Crystal record: WTi2V2C5 (R3m)

The starting structure is that of WTi4C5 (R-3m), with 1/2 of the Ti replaced by V in one ordered arrangement.

We optimised the atoms and lattice with plane-wave PBE in VASP, keeping the symmetry. For comparison we relaxed it with the machine-learned potential PET-MAD-S 1.6.

Computing times, on virtual CPUs of a shared server
Method | k-points | One run
PBE (VASP) | 11×11×11 | 3.6 min on 4 CPUs
PET-MAD-S 1.6 | n/a | under 1 s on 1 CPU
One run is the wall time to compute the 10-atom cell from scratch, at fixed geometry with those k-points, plus any analysis of its bands, orbitals and charges, which differs between methods.

The density of states is a broadened average over interpolated bands, and can be 20% or more from the value at the Fermi level itself. The formation energy's elemental references include diamond-cubic C.

Property | PBE | PET-MAD-S 1.6
Formation energy (eV/atom) | −0.547 | −0.641
Volume per atom (Å³) | 9.76 | 9.75
Bulk modulus (GPa) | n/a | 254
Density of states at E_F (states/eV per atom) | 0.34 | n/a

It has no band gap in PBE.

At 0 K, PET-MAD-S 1.6 finds it unstable, with imaginary vibration in a supercell of 40 atoms (down to 113i cm⁻¹).

{"space_group": "R3m (No. 160, hexagonal axes)", "abc_angstrom": [3.021, 3.021, 37.067], "angles": [90, 90, 120], "sites": [["C", "3a", 0, 0, 0.6012], ["C", "3a", 0, 0, 0.3998], ["C", "3a", 0, 0, 0.0027], ["C", "3a", 0, 0, 0.1996], ["C", "3a", 0, 0, 0.7969], ["Ti", "3a", 0, 0, 0.3021], ["Ti", "3a", 0, 0, 0.9005], ["V", "3a", 0, 0, 0.0968], ["V", "3a", 0, 0, 0.7015], ["W", "3a", 0, 0, 0.4988]]}